Crystal record: EuCaMn4P4 (P2/m)

The starting structure is that of CaMn2P2 (P-3m1), with half of the Ca replaced by Eu in one ordered arrangement.

Structure relaxed by PBE in the program VASP. Relaxed separately: the machine-learned potential MACE-MPA-0.

Computing times, on virtual CPUs of a shared server
Method | k-points | One run
PBE (VASP) | 5×9×5 | 5.6 min on 16 CPUs
MACE-MPA-0 | n/a | under 1 s on 1 CPU
One run is the wall time to compute the 10-atom cell from scratch, at fixed geometry with those k-points, plus any analysis of its bands, orbitals and charges, which differs between methods.

The density of states is a broadened average over interpolated bands, and can be 20% or more from the value at the Fermi level itself. The orbitals' densities at the program's own Fermi level add up to more than the PBE density of states. Two such values in three are over 10% too low, and some by half. The formation energy's elemental references include antiferromagnetic fcc Mn and orthorhombic P. PBE: Without U the 4f levels lie too near the Fermi level. The spins were started parallel, and another order may lie lower.

The crystal is monoclinic, P2/m (No. 10), with a = 6.579 Å, b = 3.801 Å, c = 6.799 Å, β = 90.0°. Its sites are P 2n (0.166, 1/2, 0.717), 2m (0.332, 0, 0.281); Ca 1a (0, 0, 0); Mn 2m (1/3, 0, 0.616), 2n (0.166, 1/2, 0.384); Eu 1e (1/2, 1/2, 0).

Property | PBE | MACE-MPA-0
Formation energy (eV/atom) | −0.749 | −0.714
Spin moment per atom (μB) | 1.48 | n/a
Volume per atom (Å³) | 17.00 | 17.04
Bulk modulus (GPa) | n/a | 71
Density of states at E_F (states/eV per atom) | 0.70 | n/a

It has no band gap in PBE, and the states at the Fermi level are mainly Mn d and Eu f.

At 0 K, MACE-MPA-0 finds no imaginary vibration in a supercell of 80 atoms.